Relaxed structures from a DFT study of interstitial B in MgF2 (P42/mnm)

They can include metastable forms and reference structures, such as a clean host or a free molecule. Learned potentials proposed many of the starting structures, and made any amorphous part.

A periodic cell (BF52Mg26, charge +2, net moment 1 μB), relaxed in HSE06:
79
Lattice="9.2388 0 -3.0447 0 4.6194 -9.1341 4.6194 9.2388 0" pbc="T T T"
F 8.355 5.508 -10.711
F 10.174 12.918 -10.682
Mg 6.96 6.882 -10.637
F 10.075 8.278 -10.646
F 8.35 10.197 -10.593
Mg 11.501 11.466 -10.601
Mg 9.231 4.589 -9.177
F 3.133 8.103 -9.247
F 12.42 12.447 -9.162
Mg 4.677 4.628 -9.099
F 6.066 6 -9.122
F 1.503 6.08 -9.129
F 7.82 7.859 -9.12
Mg 4.824 9.24 -9.099
Mg 9.237 9.215 -9.105
F 10.666 10.569 -9.094
F 6.127 10.66 -9.122
F 7.841 12.558 -9.126
F 8.324 5.546 -7.683
Mg 11.492 6.866 -7.666
F 3.787 10.22 -7.658
F 5.466 12.911 -7.681
F 5.515 3.699 -7.583
F 3.781 5.654 -7.62
Mg 6.943 6.937 -7.6
Mg 2.344 7.011 -7.603
F 5.519 8.3 -7.556
F 10.139 8.288 -7.551
F 8.357 10.213 -7.629
F 12.983 10.176 -7.574
Mg 11.531 11.539 -7.607
Mg 6.955 11.606 -7.61
Mg 9.076 4.601 -6.183
F 10.647 5.817 -6.223
F 7.781 3.215 -6.082
F 3.193 3.325 -6.081
Mg 4.631 4.692 -6.091
F 1.435 5.97 -6.145
F 6.096 6.012 -6.061
F 7.877 7.877 -6.062
Mg 4.633 9.282 -6.069
Mg 9.18 9.328 -6.14
F 6.089 10.638 -6.075
F 10.667 10.59 -6.076
F 3.179 7.905 -6.049
F 12.295 8.053 -5.768
F 8.446 1.033 -4.572
Mg 6.907 2.301 -4.571
Mg 2.34 2.39 -4.583
F 0.832 3.653 -4.588
F 5.494 3.675 -4.594
F 10.163 3.772 -4.569
Mg 11.447 5.229 -4.571
F 8.399 5.562 -4.576
Mg 6.961 6.974 -4.563
B 11.605 7.724 -4.576
F 10.35 8.389 -4.561
F 3.799 5.643 -4.497
F 5.496 8.324 -4.515
F 8.407 10.206 -4.536
F 12.307 8.036 -3.389
F 6.062 1.358 -3.053
F 7.774 3.225 -3.052
Mg 4.82 4.631 -3.062
F 7.899 7.895 -3.059
F 1.529 1.451 -3.048
Mg 9.073 4.611 -2.959
F 6.178 6.012 -3.041
Mg 9.23 9.308 -2.971
Mg 4.732 9.371 -3.043
F 3.139 3.473 -2.928
F 10.649 5.83 -2.924
F 3.792 0.982 -1.475
Mg 2.375 2.27 -1.513
F 5.568 3.64 -1.517
F 4.023 5.585 -1.519
Mg 6.983 6.99 -1.504
F 5.558 8.381 -1.543
Mg 0.123 0.115 -0.024

A periodic cell (BF52Mg26, charge +1), relaxed in HSE06:
79
Lattice="9.2388 0 -3.0447 0 4.6194 -9.1341 4.6194 9.2388 0" pbc="T T T"
F 8.28 5.541 -10.721
F 10.173 13.033 -10.703
Mg 6.963 7.018 -10.643
F 10.308 8.519 -10.58
F 8.396 10.243 -10.57
Mg 11.584 11.624 -10.631
Mg 9.248 4.709 -9.173
F 6.008 6.062 -9.182
F 3.21 7.885 -9.162
Mg 4.628 4.627 -9.148
F 1.378 6.098 -9.119
F 10.619 6.148 -9.148
F 7.849 7.895 -9.094
Mg 4.613 9.269 -9.111
Mg 9.273 9.292 -9.07
F 6.015 10.647 -9.119
F 10.645 10.751 -9.072
F 7.849 12.47 -9.121
F 12.494 12.525 -9.141
Mg 4.713 13.82 -9.12
F 3.693 5.581 -7.662
F 8.35 5.643 -7.674
F 0.948 3.764 -7.594
F 5.535 3.75 -7.583
Mg 6.881 6.944 -7.624
Mg 2.327 7.015 -7.608
Mg 11.571 7.018 -7.613
F 5.512 8.351 -7.596
F 12.895 10.136 -7.556
F 3.694 10.179 -7.597
F 8.296 10.152 -7.566
Mg 6.914 11.559 -7.609
Mg 11.598 11.642 -7.604
F 10.194 8.45 -7.52
F 8.153 3.315 -6.374
Mg 9.332 4.833 -6.197
F 3.177 3.244 -6.122
Mg 4.511 4.674 -6.142
F 6.004 5.955 -6.085
F 10.695 6.138 -6.054
F 7.822 7.757 -6.077
F 3.267 7.857 -6.075
Mg 4.605 9.285 -6.076
F 5.952 10.706 -6.078
Mg 9.1 9.209 -6.042
F 10.271 10.848 -5.756
Mg 2.259 2.377 -4.573
F 1.032 3.906 -4.626
F 8.344 5.466 -4.56
F 3.704 5.569 -4.569
Mg 6.896 6.864 -4.572
F 5.56 8.326 -4.597
F 10.127 8.389 -4.56
F 13.158 10.073 -4.57
B 6.106 2.374 -4.546
Mg 8.233 2.703 -4.547
F 5.14 3.505 -4.543
F 10.021 3.659 -4.543
Mg 11.604 7.064 -4.549
F 8.108 10.057 -4.542
F 5.65 1.603 -3.328
F 6.018 5.946 -3.052
F 10.684 6.152 -3.056
F 7.834 7.74 -3.058
Mg 4.712 9.191 -3.072
Mg 9.116 9.189 -3.061
F 1.348 1.478 -3.034
F 3.116 3.294 -2.994
Mg 4.51 4.684 -2.984
F 3.287 7.861 -3.041
F 12.514 7.886 -3.024
Mg 9.354 4.821 -2.922
F 8.152 3.328 -2.723
F 3.673 0.888 -1.533
Mg 2.34 2.306 -1.509
F 5.509 3.732 -1.539
F 3.698 5.593 -1.473
Mg 6.937 6.894 -1.501
F 5.613 8.3 -1.532

A periodic cell (BF52Mg26, net moment 1 μB), relaxed in HSE06:
79
Lattice="9.2388 0 -3.0447 0 4.6194 -9.1341 4.6194 9.2388 0" pbc="T T T"
Mg 9.186 4.638 -12.149
F 8.317 5.498 -10.579
Mg 6.934 6.881 -10.644
F 10.122 8.381 -10.629
F 8.3 10.188 -10.605
Mg 11.578 11.507 -10.634
F 10.188 12.882 -10.641
Mg 9.245 4.601 -9.115
F 6.026 5.962 -9.102
F 10.645 6.005 -9.106
F 7.801 7.844 -9.125
F 3.106 7.94 -9.105
Mg 4.615 9.219 -9.108
Mg 9.215 9.237 -9.114
F 5.997 10.622 -9.101
F 10.629 10.641 -9.099
F 12.447 12.438 -9.104
Mg 4.696 4.425 -8.978
F 1.158 6.176 -9.016
F 7.873 12.335 -9.032
F 0.897 3.699 -7.608
F 8.311 5.558 -7.626
Mg 2.299 6.917 -7.593
Mg 6.9 6.922 -7.599
F 5.495 8.298 -7.593
F 10.143 8.317 -7.62
F 8.308 10.125 -7.589
F 12.945 10.116 -7.596
F 3.73 10.15 -7.582
Mg 6.893 11.515 -7.558
Mg 11.579 11.505 -7.577
F 5.558 3.64 -7.466
F 3.72 5.499 -7.512
F 7.816 3.253 -6.076
Mg 9.164 4.705 -6.107
F 6.027 5.997 -6.05
F 10.647 6.002 -6.101
F 3.208 7.843 -6.078
F 7.809 7.841 -6.091
Mg 4.614 9.225 -6.069
Mg 9.231 9.225 -6.12
F 10.673 10.595 -6.062
F 3.197 3.213 -6.043
Mg 4.612 4.607 -6.006
F 6.009 10.623 -6.043
F 10.167 8.22 -4.687
F 8.417 0.96 -4.609
Mg 6.972 2.314 -4.567
F 0.841 3.696 -4.55
Mg 2.314 6.93 -4.56
Mg 11.578 6.875 -4.577
F 8.361 10.104 -4.603
Mg 2.314 2.317 -4.521
F 5.474 3.633 -4.477
F 9.934 3.854 -4.536
F 3.746 5.567 -4.529
F 8.285 5.621 -4.541
Mg 6.906 6.968 -4.537
F 5.525 8.331 -4.547
Mg 9.47 9.074 -3.155
F 6.363 1.153 -3.128
F 1.348 1.437 -3.055
F 7.785 3.263 -3.006
F 2.967 3.45 -3.013
Mg 4.588 4.623 -2.999
Mg 9.146 4.702 -2.982
F 6.019 6.04 -3.001
F 10.625 6.033 -3.033
F 3.242 7.82 -3.03
F 12.437 7.833 -3.05
F 7.866 7.894 -3
Mg 4.631 9.221 -3.031
F 4.273 1.577 -2.325
Mg 1.93 2.506 -1.464
F 5.515 3.679 -1.5
F 3.742 5.543 -1.476
Mg 6.917 6.959 -1.465
F 5.536 8.351 -1.474
B 3.576 1.06 -1.291

A periodic cell (BF52Mg26, charge -1, net moment 2 μB), relaxed in HSE06:
79
Lattice="9.2388 0 -3.0447 0 4.6194 -9.1341 4.6194 9.2388 0" pbc="T T T"
F 8.224 10.021 -10.755
Mg 6.88 6.941 -10.653
F 10.147 13.002 -10.662
F 8.142 5.452 -10.616
F 10.156 8.429 -10.597
Mg 11.48 11.546 -10.618
Mg 9.222 4.656 -9.166
F 8.241 11.96 -9.194
Mg 4.517 4.653 -9.123
B 1.573 5.713 -9.09
F 5.97 6.062 -9.124
F 10.639 6.058 -9.066
F 7.809 7.845 -9.135
F 3.244 8.031 -9.148
Mg 4.64 9.325 -9.122
Mg 9.151 9.313 -9.129
F 10.618 10.636 -9.101
F 6.028 10.676 -9.141
F 12.39 12.479 -9.096
F 2.43 4.549 -8.963
Mg 6.94 11.617 -7.657
F 5.507 3.768 -7.593
F 8.294 5.55 -7.626
Mg 6.888 6.946 -7.609
Mg 11.527 6.98 -7.603
Mg 2.373 7.101 -7.556
F 5.53 8.388 -7.588
F 10.113 8.369 -7.615
F 3.702 10.202 -7.584
F 12.946 10.198 -7.583
Mg 11.512 11.58 -7.605
F 5.3 12.755 -7.55
F 3.915 5.782 -7.482
F 8.234 10.086 -7.543
F 7.813 3.242 -6.084
F 3.197 3.311 -6.137
Mg 9.2 4.649 -6.12
Mg 4.638 4.691 -6.068
F 10.596 6.047 -6.11
F 7.843 7.836 -6.078
Mg 9.217 9.249 -6.089
Mg 4.635 9.317 -6.06
F 6.051 10.667 -6.092
F 10.575 10.688 -6.107
F 6.079 6.034 -6.04
F 3.217 7.954 -6.011
Mg 6.902 2.324 -4.587
Mg 2.308 2.361 -4.604
F 0.885 3.743 -4.586
F 5.521 3.741 -4.565
F 10.157 3.783 -4.633
F 8.326 5.538 -4.562
F 3.72 5.591 -4.55
Mg 11.483 6.901 -4.585
F 10.112 8.333 -4.577
F 5.54 8.361 -4.561
F 12.787 10.071 -4.629
F 8.333 10.188 -4.58
Mg 6.949 6.963 -4.55
F 1.407 1.442 -3.125
F 6.011 1.433 -3.083
F 7.851 3.163 -3.068
F 3.221 3.302 -3.11
Mg 9.244 4.556 -3.061
F 6.038 6.032 -3.072
F 12.31 7.773 -3.052
Mg 9.252 9.273 -3.056
Mg 4.627 4.676 -3.048
F 10.578 6.009 -3.035
F 3.167 7.859 -3.046
F 7.836 7.883 -3.022
Mg 13.597 9.148 -3.05
Mg 4.634 9.263 -3.022
F 3.847 1.054 -1.616
Mg 2.352 2.417 -1.569
F 5.391 8.165 -1.579
F 5.533 3.767 -1.532
F 3.706 5.578 -1.542
Mg 6.952 6.922 -1.526

A periodic cell (BF52Mg26, charge -2, net moment 1 μB), relaxed in HSE06:
79
Lattice="9.2388 0 -3.0447 0 4.6194 -9.1341 4.6194 9.2388 0" pbc="T T T"
Mg 6.946 6.887 -10.606
F 8.364 10.146 -10.611
Mg 11.514 11.481 -10.606
F 10.165 12.952 -10.614
F 7.987 5.249 -10.442
F 10.39 8.607 -10.398
Mg 9.236 4.591 -9.129
Mg 4.592 4.657 -9.117
F 10.613 6.032 -9.144
F 3.509 7.804 -9.062
F 7.9 7.805 -9.09
Mg 4.705 9.267 -9.086
Mg 9.217 9.297 -9.079
F 6.085 10.628 -9.1
F 12.524 12.322 -9.078
F 7.861 12.444 -9.108
F 5.944 6.094 -9.043
F 10.56 10.749 -9.037
Mg 2.23 6.982 -7.725
F 5.533 3.757 -7.622
F 3.636 5.484 -7.586
F 8.33 5.5 -7.604
Mg 6.967 6.921 -7.579
F 10.223 8.409 -7.601
F 3.733 10.11 -7.555
F 12.938 10.079 -7.568
Mg 11.546 11.547 -7.574
Mg 6.941 11.553 -7.58
F 5.497 12.854 -7.552
F 5.666 8.399 -7.539
F 8.306 10.121 -7.539
F 7.794 3.312 -6.189
F 10.535 6.18 -6.215
F 3.258 3.186 -6.077
Mg 4.639 4.614 -6.085
Mg 9.303 4.618 -6.086
F 6.041 6.029 -6.064
F 3.325 7.758 -6.106
F 7.926 7.783 -6.06
Mg 9.318 9.22 -6.055
F 6.037 10.631 -6.052
F 10.595 10.716 -6.074
Mg 4.652 9.207 -6.036
F 10.702 4.21 -4.788
F 12.543 9.709 -4.716
Mg 2.357 2.276 -4.551
F 0.973 3.715 -4.567
F 5.608 3.712 -4.602
F 3.715 5.454 -4.558
Mg 11.534 6.803 -4.598
Mg 2.342 6.925 -4.633
F 8.361 10.09 -4.569
Mg 7.111 2.298 -4.52
F 8.396 5.429 -4.535
Mg 7.022 6.87 -4.54
F 5.604 8.298 -4.544
F 10.173 8.277 -4.537
F 9.136 2.516 -4.407
B 9.959 1.821 -3.223
F 1.459 1.361 -3.101
F 3.395 3.131 -3.108
F 6.084 5.986 -3.054
F 3.308 7.661 -3.109
F 6.03 1.42 -3.038
Mg 9.462 4.315 -3.049
Mg 4.726 4.574 -3.043
F 10.598 6.002 -2.995
F 12.442 7.643 -3.016
F 7.892 7.82 -3.029
Mg 13.711 9.1 -3.02
Mg 4.65 9.182 -2.981
Mg 9.295 9.229 -3.03
F 7.632 3.42 -2.863
F 3.765 0.909 -1.54
Mg 2.442 2.445 -1.494
F 5.563 3.711 -1.459
F 3.799 5.504 -1.525
Mg 6.987 6.895 -1.517
F 5.5 8.152 -1.543

A periodic cell (BF52Mg26, charge -3), relaxed in HSE06:
79
Lattice="9.2388 0 -3.0447 0 4.6194 -9.1341 4.6194 9.2388 0" pbc="T T T"
Mg 7.461 6.939 -10.866
F 8.365 10.109 -10.605
Mg 11.556 11.515 -10.6
F 10.164 12.967 -10.613
F 7.941 5.098 -10.319
F 10.639 8.764 -10.264
Mg 9.256 4.537 -9.075
Mg 4.584 4.694 -9.122
F 10.601 6.025 -9.144
F 3.435 7.767 -9.091
F 7.974 7.796 -9.075
Mg 4.732 9.168 -9.12
Mg 9.274 9.288 -9.065
F 6.087 10.606 -9.108
F 7.856 12.43 -9.117
F 5.931 6.058 -8.994
F 10.503 10.842 -9.038
F 12.588 12.23 -9.039
Mg 2.187 7.026 -7.712
F 5.471 3.743 -7.624
F 3.593 5.489 -7.584
F 8.373 5.484 -7.57
Mg 6.976 6.876 -7.627
F 10.259 8.396 -7.579
F 12.917 10.044 -7.589
F 3.777 10.108 -7.597
Mg 6.929 11.538 -7.591
Mg 11.504 11.547 -7.58
F 5.508 12.877 -7.571
F 5.669 8.372 -7.542
F 8.319 10.113 -7.535
F 7.682 3.385 -6.243
F 10.547 6.149 -6.223
F 3.19 3.193 -6.085
Mg 4.588 4.629 -6.104
F 6.042 6.009 -6.056
F 3.39 7.693 -6.068
F 7.91 7.792 -6.085
Mg 4.648 9.199 -6.065
F 10.609 10.664 -6.097
Mg 9.307 4.558 -6.006
Mg 9.325 9.187 -6.046
F 6.038 10.62 -6.039
F 12.604 9.739 -4.781
F 5.433 3.593 -4.703
F 10.767 4.294 -4.691
Mg 7.13 2.316 -4.578
F 9.15 2.657 -4.632
F 8.461 5.544 -4.552
Mg 11.545 6.716 -4.585
Mg 2.361 6.886 -4.62
Mg 7.023 6.876 -4.555
F 5.614 8.301 -4.564
F 8.376 10.081 -4.566
Mg 2.385 2.262 -4.519
F 0.977 3.671 -4.502
F 3.707 5.415 -4.526
F 10.19 8.261 -4.531
F 7.338 3.715 -3.196
F 6.101 1.415 -3.062
F 6.048 6.025 -3.065
F 3.323 7.622 -3.088
F 6.065 10.544 -3.097
B 9.587 2.099 -2.96
F 3.34 3.083 -3.019
Mg 4.819 4.436 -3.026
Mg 9.404 4.397 -2.967
F 12.476 7.664 -3.046
F 7.898 7.822 -3.027
Mg 4.641 9.131 -3.025
Mg 13.703 9.202 -3.037
Mg 9.326 9.264 -3.009
F 10.588 6.065 -2.946
F 3.675 0.875 -1.534
F 3.867 5.467 -1.529
Mg 6.975 6.892 -1.521
F 5.538 8.229 -1.517
Mg 2.174 2.354 -1.401
F 5.66 3.638 -1.423

A periodic cell (BF52Mg26, charge +3), relaxed in DD-RSH-CAM:
79
Lattice="9.2388 0 -3.0447 0 4.6194 -9.1341 4.6194 9.2388 0" pbc="T T T"
Mg 6.891 7.098 -10.68
F 10.049 8.407 -10.693
Mg 11.477 11.33 -10.716
F 8.274 10.222 -10.625
F 10.303 12.966 -10.644
F 8.135 5.349 -10.521
F 10.678 6.085 -9.23
Mg 4.608 9.294 -9.155
Mg 6.529 4.526 -9.128
Mg 9.424 4.611 -9.127
B 2.991 5.032 -9.115
F 1.706 5.638 -9.093
F 5.996 6.271 -9.15
F 3.087 7.851 -9.149
F 7.846 7.89 -9.149
Mg 9.191 9.285 -9.112
F 10.628 10.621 -9.112
F 6.041 10.726 -9.131
F 12.428 12.378 -9.139
F 7.582 12.91 -9.109
F 3.593 5.499 -7.975
F 8.103 5.374 -7.823
F 5.701 3.729 -7.61
Mg 6.912 7.102 -7.609
F 10.134 8.344 -7.636
F 5.517 8.435 -7.625
F 3.675 10.066 -7.602
F 12.976 10.099 -7.569
F 8.316 10.191 -7.603
F 5.472 12.913 -7.619
Mg 2.275 7.25 -7.503
Mg 11.557 11.366 -7.526
Mg 6.856 11.467 -7.528
F 3.215 3.24 -6.155
F 10.554 5.999 -6.174
F 5.971 6.07 -6.185
F 7.828 3.141 -6.078
Mg 4.728 4.537 -6.073
Mg 9.132 4.605 -6.117
F 7.838 7.846 -6.103
Mg 9.241 9.223 -6.082
F 3.261 7.857 -6.041
Mg 4.65 9.245 -6.044
F 10.631 10.598 -6.028
F 6.003 10.659 -6.027
F 3.714 5.502 -4.656
Mg 2.35 2.283 -4.561
F 5.548 3.694 -4.555
F 10.029 3.758 -4.556
F 8.24 5.542 -4.629
Mg 11.471 6.842 -4.63
Mg 6.901 6.968 -4.606
F 10.145 8.284 -4.59
F 8.344 0.875 -4.463
Mg 6.915 2.272 -4.532
F 0.911 3.727 -4.548
Mg 2.327 6.937 -4.546
F 5.553 8.365 -4.536
F 8.357 10.114 -4.518
F 3.253 3.233 -3.096
Mg 4.604 4.664 -3.1
Mg 9.09 4.7 -3.07
F 5.986 6.042 -3.124
F 10.536 5.983 -3.094
F 12.368 7.654 -3.051
Mg 9.331 9.133 -3.076
F 1.443 1.438 -2.962
F 5.983 1.405 -2.964
F 7.822 3.214 -3.044
F 3.206 7.794 -3.024
F 7.835 7.855 -2.983
Mg 13.64 9.018 -3.024
Mg 4.621 9.225 -3.009
Mg 2.246 2.6 -1.647
F 3.649 5.478 -1.551
Mg 6.809 6.876 -1.623
F 5.501 3.819 -1.539
F 5.465 8.294 -1.49
F 3.562 0.871 -1.136

A periodic cell (BF52Mg26, charge +1), relaxed in DD-RSH-CAM:
79
Lattice="9.2388 0 -3.0447 0 4.6194 -9.1341 4.6194 9.2388 0" pbc="T T T"
F 8.319 5.569 -10.708
Mg 11.592 11.635 -10.655
F 10.152 13.026 -10.706
Mg 7.013 7.06 -10.592
F 10.289 8.508 -10.567
F 8.401 10.238 -10.567
Mg 4.631 4.635 -9.153
Mg 9.277 4.722 -9.178
F 6.037 6.074 -9.177
F 3.204 7.886 -9.163
F 12.499 12.552 -9.18
F 1.425 6.081 -9.1
F 10.66 6.139 -9.144
F 7.858 7.908 -9.065
Mg 4.614 9.274 -9.111
Mg 9.293 9.315 -9.058
F 6.025 10.649 -9.116
F 10.685 10.764 -9.081
F 7.848 12.467 -9.117
Mg 4.721 13.828 -9.121
F 3.719 5.577 -7.654
F 8.365 5.639 -7.675
Mg 11.652 11.689 -7.661
F 0.936 3.761 -7.604
F 5.547 3.756 -7.594
Mg 6.883 6.944 -7.612
Mg 2.34 7.018 -7.605
Mg 11.584 7.023 -7.611
F 5.503 8.351 -7.603
F 3.712 10.19 -7.601
F 8.309 10.157 -7.568
F 12.929 10.165 -7.57
Mg 6.918 11.562 -7.61
F 10.175 8.441 -7.52
F 8.145 3.332 -6.371
Mg 9.336 4.828 -6.203
F 3.16 3.25 -6.125
Mg 4.515 4.663 -6.142
F 6.006 5.956 -6.076
F 10.709 6.126 -6.07
F 7.787 7.761 -6.074
F 3.254 7.876 -6.071
Mg 4.615 9.286 -6.081
F 5.971 10.7 -6.088
Mg 9.076 9.197 -6.038
F 10.196 10.832 -5.705
F 8.633 0.884 -4.566
Mg 2.258 2.367 -4.576
F 1.012 3.887 -4.631
F 8.371 5.485 -4.561
F 3.718 5.558 -4.562
Mg 6.887 6.862 -4.565
Mg 11.589 7.051 -4.556
F 5.534 8.32 -4.59
F 10.079 8.352 -4.557
B 6.041 2.339 -4.544
Mg 8.182 2.712 -4.55
F 5.113 3.476 -4.542
F 9.973 3.625 -4.54
F 8.083 10.03 -4.549
F 5.575 1.589 -3.377
F 6.016 5.944 -3.054
F 10.702 6.133 -3.051
Mg 4.716 9.198 -3.07
Mg 9.086 9.18 -3.067
F 1.386 1.458 -3.046
F 3.108 3.285 -2.982
Mg 4.513 4.668 -2.98
F 7.8 7.742 -3.049
F 3.259 7.885 -3.031
F 12.492 7.905 -3.048
Mg 9.355 4.813 -2.912
F 8.148 3.337 -2.728
F 3.679 0.885 -1.528
Mg 2.331 2.29 -1.506
F 5.522 3.738 -1.53
F 3.701 5.582 -1.48
Mg 6.933 6.895 -1.494
F 5.596 8.282 -1.529

A periodic cell (BF52Mg26, net moment 1 μB), relaxed in DD-RSH-CAM:
79
Lattice="9.2388 0 -3.0447 0 4.6194 -9.1341 4.6194 9.2388 0" pbc="T T T"
Mg 9.197 4.636 -12.147
F 10.197 12.897 -10.653
F 8.32 5.489 -10.587
Mg 6.949 6.886 -10.641
F 10.103 8.396 -10.624
F 8.295 10.182 -10.607
Mg 11.576 11.516 -10.632
Mg 9.237 4.608 -9.114
F 6.044 5.973 -9.099
F 10.635 6.027 -9.106
F 7.8 7.838 -9.123
F 3.083 7.96 -9.076
Mg 4.604 9.224 -9.105
Mg 9.215 9.242 -9.114
F 5.992 10.63 -9.101
F 10.632 10.653 -9.101
F 12.443 12.435 -9.1
Mg 4.686 4.422 -8.955
F 1.157 6.184 -9.011
F 7.865 12.322 -9.027
F 0.894 3.709 -7.6
F 8.307 5.551 -7.618
Mg 2.289 6.925 -7.586
Mg 6.896 6.925 -7.599
F 5.491 8.315 -7.593
F 10.14 8.326 -7.622
F 8.312 10.114 -7.595
F 12.95 10.112 -7.598
F 3.73 10.151 -7.577
Mg 6.893 11.513 -7.555
Mg 11.581 11.504 -7.579
F 5.558 3.648 -7.466
F 3.714 5.486 -7.487
F 7.825 3.237 -6.076
Mg 9.163 4.708 -6.11
F 10.648 6.014 -6.098
F 3.205 7.834 -6.072
F 7.81 7.829 -6.095
Mg 4.612 9.226 -6.068
Mg 9.233 9.225 -6.131
F 10.682 10.608 -6.069
F 3.197 3.193 -6.035
Mg 4.61 4.608 -6.001
F 6.019 6.018 -6.047
F 6.01 10.631 -6.043
F 10.198 8.235 -4.703
F 8.408 0.933 -4.6
Mg 6.981 2.314 -4.57
F 0.846 3.726 -4.553
Mg 2.311 6.926 -4.561
Mg 11.591 6.874 -4.581
F 8.376 10.081 -4.619
Mg 2.304 2.317 -4.521
F 5.489 3.662 -4.484
F 9.936 3.874 -4.538
F 3.734 5.541 -4.522
F 8.28 5.606 -4.543
Mg 6.909 6.966 -4.54
F 5.53 8.347 -4.542
Mg 9.495 9.056 -3.183
F 6.347 1.196 -3.135
F 1.322 1.467 -3.053
F 12.442 7.824 -3.051
F 7.794 3.259 -3.007
F 3 3.399 -3.013
Mg 4.591 4.617 -3.001
Mg 9.146 4.712 -2.98
F 10.63 6.048 -3.038
F 6.023 6.053 -3
F 3.245 7.806 -3.039
F 7.881 7.873 -3.01
Mg 4.626 9.227 -3.03
F 4.257 1.468 -2.335
F 5.49 3.666 -1.499
F 3.737 5.524 -1.485
Mg 6.916 6.955 -1.467
F 5.54 8.358 -1.48
Mg 1.924 2.523 -1.45
B 3.572 1.06 -1.29

A periodic cell (BF52Mg26, charge -1, net moment 2 μB), relaxed in DD-RSH-CAM:
79
Lattice="9.2388 0 -3.0447 0 4.6194 -9.1341 4.6194 9.2388 0" pbc="T T T"
Mg 6.88 6.935 -10.653
F 8.25 10.029 -10.745
F 10.128 12.993 -10.664
F 8.145 5.445 -10.612
F 10.157 8.445 -10.598
Mg 11.474 11.545 -10.619
Mg 9.221 4.656 -9.161
F 8.181 11.96 -9.196
Mg 4.502 4.655 -9.125
B 1.599 5.713 -9.09
F 5.978 6.066 -9.122
F 7.795 7.845 -9.135
F 3.265 8.043 -9.142
Mg 4.64 9.324 -9.124
Mg 9.161 9.302 -9.128
F 6.015 10.681 -9.142
F 10.613 10.65 -9.105
F 12.38 12.466 -9.1
F 2.45 4.579 -8.976
F 10.639 6.077 -9.034
Mg 6.938 11.601 -7.656
F 5.491 3.767 -7.599
F 8.298 5.543 -7.62
Mg 6.889 6.947 -7.61
Mg 11.529 6.978 -7.588
F 5.524 8.396 -7.586
F 10.11 8.373 -7.604
F 3.71 10.2 -7.581
F 12.95 10.19 -7.587
Mg 11.507 11.581 -7.606
F 3.909 5.761 -7.465
Mg 2.38 7.114 -7.542
F 8.261 10.083 -7.549
F 5.32 12.78 -7.539
F 7.803 3.236 -6.086
F 3.197 3.285 -6.136
Mg 9.201 4.649 -6.116
Mg 4.638 4.686 -6.072
F 10.604 6.049 -6.098
F 7.828 7.838 -6.077
Mg 9.214 9.248 -6.088
Mg 4.634 9.315 -6.06
F 6.049 10.67 -6.091
F 10.594 10.683 -6.106
F 6.075 6.045 -6.046
F 3.212 7.948 -6.005
Mg 6.905 2.318 -4.585
Mg 2.305 2.359 -4.609
F 0.875 3.75 -4.582
F 5.517 3.743 -4.57
F 10.149 3.798 -4.631
F 8.328 5.535 -4.568
F 3.73 5.581 -4.551
Mg 11.487 6.903 -4.583
Mg 6.941 6.958 -4.556
F 10.109 8.339 -4.575
F 5.527 8.367 -4.56
F 12.795 10.065 -4.625
F 8.341 10.181 -4.583
F 6.022 1.427 -3.084
F 1.413 1.458 -3.142
F 7.83 3.178 -3.067
F 3.217 3.297 -3.114
Mg 9.239 4.568 -3.059
Mg 4.629 4.673 -3.055
F 6.044 6.029 -3.075
Mg 9.247 9.27 -3.058
F 10.593 6.009 -3.039
F 3.161 7.848 -3.042
F 12.31 7.772 -3.049
F 7.829 7.863 -3.031
Mg 13.597 9.136 -3.047
Mg 4.634 9.267 -3.022
F 3.858 1.044 -1.632
Mg 2.362 2.434 -1.578
F 5.393 8.171 -1.595
F 5.526 3.769 -1.538
F 3.714 5.572 -1.547
Mg 6.948 6.908 -1.532

A periodic cell (BF52Mg26, charge -3), relaxed in DD-RSH-CAM:
79
Lattice="9.2388 0 -3.0447 0 4.6194 -9.1341 4.6194 9.2388 0" pbc="T T T"
Mg 7.484 6.918 -10.884
F 8.372 10.104 -10.6
Mg 11.549 11.504 -10.597
F 10.157 12.954 -10.615
F 7.977 5.129 -10.29
F 10.593 8.733 -10.236
Mg 9.254 4.534 -9.062
Mg 4.59 4.686 -9.116
F 10.622 6.024 -9.13
F 3.417 7.811 -9.079
F 7.945 7.798 -9.082
Mg 4.728 9.185 -9.123
Mg 9.261 9.288 -9.052
F 6.089 10.617 -9.106
F 7.835 12.429 -9.118
F 10.526 10.815 -9.037
F 12.542 12.25 -9.045
F 5.937 6.027 -8.948
Mg 2.22 7.062 -7.678
F 5.443 3.725 -7.617
F 3.631 5.499 -7.577
F 8.389 5.488 -7.558
Mg 6.978 6.878 -7.621
F 10.213 8.384 -7.564
F 3.783 10.108 -7.585
F 12.95 10.052 -7.605
Mg 6.925 11.543 -7.588
Mg 11.496 11.545 -7.586
F 5.491 12.86 -7.55
F 5.648 8.367 -7.549
F 8.326 10.122 -7.536
F 7.677 3.363 -6.263
F 10.578 6.132 -6.212
F 3.183 3.188 -6.082
Mg 4.594 4.627 -6.1
F 6.059 6.013 -6.056
F 7.896 7.797 -6.077
Mg 4.659 9.198 -6.066
F 10.621 10.657 -6.103
Mg 9.302 4.544 -6.01
F 3.366 7.727 -6.049
Mg 9.315 9.2 -6.041
F 6.059 10.611 -6.043
F 12.647 9.747 -4.807
F 5.434 3.632 -4.691
F 10.736 4.277 -4.705
Mg 7.162 2.312 -4.591
F 9.124 2.682 -4.613
F 8.447 5.522 -4.566
Mg 11.543 6.732 -4.591
Mg 2.353 6.891 -4.611
Mg 7.024 6.87 -4.555
F 5.608 8.294 -4.568
F 8.391 10.088 -4.555
Mg 2.379 2.259 -4.523
F 0.96 3.664 -4.509
F 3.721 5.442 -4.546
F 10.171 8.268 -4.535
F 7.343 3.655 -3.18
F 6.137 1.384 -3.08
F 6.074 6.011 -3.065
F 3.296 7.641 -3.095
Mg 13.696 9.169 -3.056
F 6.072 10.561 -3.103
F 3.324 3.106 -3.045
Mg 9.402 4.397 -2.989
Mg 4.8 4.462 -3.034
F 10.624 6.041 -2.953
F 12.444 7.677 -3.039
F 7.894 7.809 -3.029
Mg 4.647 9.131 -3.046
Mg 9.335 9.262 -3.005
B 9.633 2.077 -2.95
F 5.523 8.202 -1.551
F 3.726 0.881 -1.533
F 3.845 5.48 -1.528
Mg 6.977 6.887 -1.524
Mg 2.191 2.392 -1.427
F 5.611 3.68 -1.44
